Relaxed structures: NbWSe4

The amount of P in NbWSe4 was varied, by putting it in place of one Se atom (next to 3 W) in cells of 24 and 6 atoms. In each cell the atoms and the lattice relaxed.

P substituting for Se (next to 3 W) in NbWSe4 (P-6m2), 6.25% P, relaxed in r2SCAN+rVV10 (our DFT code):
{"group": "P3m1", "cell": {"a": 6.775, "c": 12.867}, "sites": [["Nb", "1a", 0, 0, 0.0002], ["Nb", "3d", 0.0118, 0.5059, 0.9987], ["P", "1a", 0, 0, 0.615], ["Se", "1a", 0, 0, 0.3723], ["Se", "1c", "2/3", "1/3", 0.1254], ["Se", "1c", "2/3", "1/3", 0.8715], ["Se", "3d", 0.0004, 0.5002, 0.6288], ["Se", "3d", 0.1649, 0.3298, 0.8665], ["Se", "3d", 0.166, 0.332, 0.1313], ["Se", "3d", 0.501, 0.0021, 0.3761], ["W", "1c", "2/3", "1/3", 0.503], ["W", "3d", 0.1644, 0.3288, 0.5029]]}

P substituting for Se (next to 3 W) in NbWSe4 (P-6m2), 6.25% P, relaxed in rVV10 (our DFT code):
{"group": "P3m1", "cell": {"a": 6.861, "c": 12.941}, "sites": [["Nb", "1a", 0, 0, 0.0003], ["Nb", "3d", 0.0036, 0.5018, 0.9989], ["P", "1a", 0, 0, 0.6163], ["Se", "1a", 0, 0, 0.3699], ["Se", "1c", "2/3", "1/3", 0.1302], ["Se", "1c", "2/3", "1/3", 0.8673], ["Se", "3d", 0.0007, 0.5004, 0.6305], ["Se", "3d", 0.1656, 0.3311, 0.8656], ["Se", "3d", 0.1668, 0.3335, 0.1323], ["Se", "3d", 0.5009, 0.0018, 0.3742], ["W", "1c", "2/3", "1/3", 0.5029], ["W", "3d", 0.164, 0.3279, 0.5028]]}

P substituting for Se (next to 3 W) in NbWSe4 (P-6m2), 6.25% P, relaxed in optB88-vdW (CP2K):
{"group": "P3m1", "cell": {"a": 6.845, "c": 13.094}, "sites": [["Nb", "1a", 0, 0, 0.0002], ["Nb", "3d", 0.0062, 0.5031, 0.9989], ["P", "1a", 0, 0, 0.6136], ["Se", "1a", 0, 0, 0.3722], ["Se", "1c", "2/3", "1/3", 0.1275], ["Se", "1c", "2/3", "1/3", 0.87], ["Se", "3d", 0.0006, 0.5003, 0.6284], ["Se", "3d", 0.1655, 0.331, 0.8671], ["Se", "3d", 0.1665, 0.3331, 0.131], ["Se", "3d", 0.501, 0.002, 0.3764], ["W", "1c", "2/3", "1/3", 0.5029], ["W", "3d", 0.1642, 0.3284, 0.5027]]}

P substituting for Se (next to 3 W) in NbWSe4 (P-6m2), 25% P, relaxed in r2SCAN+rVV10 (our DFT code):
6
Lattice="3.3993 0 0 -1.6996 2.9439 0 0 0 12.5254" pbc="T T T"
Se 1.7 0.981 1.621
Se 0 1.963 4.739
W 1.7 0.981 6.426
P 0 1.963 7.811
Se 1.7 0.981 10.779
Nb 0 1.963 12.462

P substituting for Se (next to 3 W) in NbWSe4 (P-6m2), 25% P, relaxed in rVV10 (our DFT code):
6
Lattice="3.4453 0 0 -1.7226 2.9837 0 0 0 12.6011" pbc="T T T"
Se 1.723 0.995 1.656
Se 0 1.989 4.742
W 1.723 0.995 6.466
P 0 1.989 7.868
Se 1.723 0.995 10.83
Nb 0 1.989 12.542

P substituting for Se (next to 3 W) in NbWSe4 (P-6m2), 25% P, relaxed in LDA (Quantum ESPRESSO):
6
Lattice="3.3299 0 0 -1.665 2.8838 0 0 0 12.1059" pbc="T T T"
Se 1.665 0.961 1.627
Se 0 1.923 4.518
W 1.665 0.961 6.204
P 0 1.923 7.623
Se 1.665 0.961 10.355
Nb 0 1.923 12.044

P substituting for Se (next to 3 W) in NbWSe4 (P-6m2), 25% P, relaxed in optB88-vdW (CP2K):
6
Lattice="3.4336 0 0 -1.7168 2.9736 0 0 0 12.74" pbc="T T T"
Se 1.717 0.991 1.65
Se 0 1.982 4.824
W 1.717 0.991 6.539
P 0 1.982 7.935
Se 1.717 0.991 10.965
Nb 0 1.982 12.677
